Sr6TeS4Se (C2/m)

Sr6TeS4Se was built from Sr6S5Se (C2/m) by replacing 20% of the S by Te in an ordered pattern.

Method
The geometry is from HSE06 (VASP, 450 eV cutoff) under symmetry constraints. Values from r2SCAN (VASP), the machine-learned potential MACE-MPA-0 and PBEsol (GPAW) follow a separate relaxation.

Computing times, on virtual CPUs of a shared Intel Xeon server
Method | k-points | One run
HSE06 (VASP) | 2×2×2 | not given
PBEsol (GPAW) | 4×4×4 | 3.6 min on 2 CPUs
r2SCAN (VASP) | 4×4×4 | not given
HSE12s (VASP) | 2×2×2 | not given
MACE-MPA-0 | n/a | under 1 s on 1 CPU
One run is the wall time to compute the 12-atom cell from scratch, at fixed geometry with those k-points, plus any analysis of its bands, orbitals and charges, which differs between methods. Semilocal runs correct the energies, forces and stresses of HSE06 (VASP) for a coarse k-mesh, and a single run's time leaves them out.

Spin-orbit coupling is left out of the properties listed below, though the crystal holds Te. The formation energy's elemental references include the S8 molecule. The HSE06 k-mesh is coarse, which can put its gap about 0.05 eV off.

Structure
The crystal is monoclinic, C2/m (No. 12), with a = 7.596 Å, b = 13.144 Å, c = 7.592 Å, β = 109.8°. Its sites are Te 2d (0, 1/2, 1/2); S 4g (0, 0.3349, 0), 4h (0, 0.1662, 1/2); Se 2a (0, 0, 0); Sr 4i (0.242, 0, 0.756), 8j (0.243, 0.1775, 0.247). Sr has 4 S at 2.97 to 3.13, 1 Se at 3.02 to 3.16 and 1 Te at 3.19 to 3.23 Å.

Properties
Property | HSE06 | r2SCAN | MACE-MPA-0 | PBEsol
Band gap (eV) | 2.97 | 2.51 | n/a | 1.94
Formation energy (eV/atom) | −2.207 | −2.347 | −2.044 | −2.070
Volume per atom (Å³) | 29.71 | 29.84 | 30.08 | 28.73
Bulk modulus (GPa) | n/a | n/a | 42 | n/a
Harmonic-mean hole mass (m_e) | n/a | 0.55 | n/a | 0.48

In HSE06 the gap is indirect; the valence edge is mainly Te p, Se p and S p; the conduction edge is mainly Sr d.

Stability
At 0 K, MACE-MPA-0 finds no imaginary vibration at the zone centre. Its HSE06 energy of mixing from Sr6S5Se and Sr6Te5Se in the C2/m structure is +28 meV/atom.